Relaxed structures: Si5GeN8

In Si5GeN8, one N atom in 16 (site 5 of 8) was replaced by C or S. All runs used one cell of 28 atoms, in which the atoms and the lattice relaxed.

Si5GeN8 (Cc), relaxed in PBE (VASP):
{"group": "Cc", "cell": {"a": 7.865, "b": 13.672, "c": 5.719, "beta": 90.62}, "sites": [["Ge", "4a", 0.2045, 0.2858, 0.6951], ["N", "4a", 0.1565, 0.1538, 0.7354], ["N", "4a", 0.1597, 0.1572, 0.2361], ["N", "4a", 0.1836, 0.495, 0.7353], ["N", "4a", 0.2825, 0.3303, 0.9836], ["N", "4a", 0.359, 0.305, 0.4607], ["N", "4a", 0.3675, 0.0232, 0.4677], ["N", "4a", 0.4907, 0.1645, 0.1328], ["N", "4a", 0.4997, 0.4999, 0.4894], ["Si", "4a", 0.0433, 0.125, 0.9861], ["Si", "4a", 0.1695, 0.0826, 0.4865], ["Si", "4a", 0.2896, 0.4579, 0.9936], ["Si", "4a", 0.3245, 0.243, 0.1975], ["Si", "4a", 0.4694, 0.0406, 0.1963]]}

C substituting for N (site 5 of 8) in Si5GeN8 (Cc), 1 in 16, spin-polarized, relaxed in PBE (VASP):
28
Lattice="0.0369 0.0445 -5.7534 -3.9086 -6.8196 0.0789 -7.9026 0.0495 0.0512" pbc="T T T"
N -3.935 -2.312 -4.924
Si -2.532 -3.301 -4.6
Ge -3.682 -0.507 -4.596
Si -5.528 -2.902 -4.543
N -1.286 -2.077 -4.384
N -9.334 -6.722 -4.295
N -5.135 -4.616 -4.309
N -6.144 -2.22 -3.059
N -2.686 -4.142 -3.05
Si -4.164 -5.077 -2.924
Si -1.306 -1.122 -2.895
Si -6.229 -0.493 -2.935
N -2.846 -0.277 -2.941
N -7.879 0.062 -2.908
N -7.913 -4.547 -1.999
Si -9.467 -3.839 -1.664
Ge -6.487 -3.394 -1.671
Si -7.642 -6.225 -1.632
N -9.071 -2.131 -1.454
N -9.315 -6.752 -1.415
C -5.08 -4.635 -1.432
N -6.783 -6.462 -0.127
N -10.118 -4.422 -0.111
Si -10.166 -6.189 0.025
Si -5.228 -5.69 0.044
N -6.752 -2.591 -0.012
Si -8.231 -1.676 0.038
N -7.9 0.035 0.011

S substituting for N (site 5 of 8) in Si5GeN8 (Cc), 1 in 16, relaxed in PBE (VASP):
28
Lattice="0.0885 0.0722 -5.8371 -3.9768 -6.8501 0.1467 -8.0049 0.0294 0.1218" pbc="T T T"
N -3.975 -2.38 -4.836
Si -2.5 -3.299 -4.643
Ge -3.732 -0.529 -4.588
Si -5.595 -2.924 -4.521
N -1.294 -2.029 -4.441
N -5.239 -4.67 -4.3
N -9.492 -6.765 -4.246
Si -4.12 -5.11 -3.055
N -2.611 -4.221 -3.135
N -6.297 -2.209 -3.086
N 0.028 0.034 -2.99
Si -1.316 -1.1 -2.906
Si -6.307 -0.481 -2.943
N -2.859 -0.298 -2.911
N -8.013 -4.64 -1.932
Ge -6.776 -3.296 -1.66
Si -9.564 -3.922 -1.607
Si -7.735 -6.308 -1.534
N -9.098 -2.197 -1.423
N -9.452 -6.804 -1.33
S -4.76 -4.191 -1.275
N -0.011 -0.002 -0.057
N -6.905 -6.548 -0.025
N -10.181 -4.459 -0.012
Si -10.313 -6.24 0.129
Si -5.376 -5.795 0.132
N -6.88 -2.614 0.095
Si -8.355 -1.698 0.148
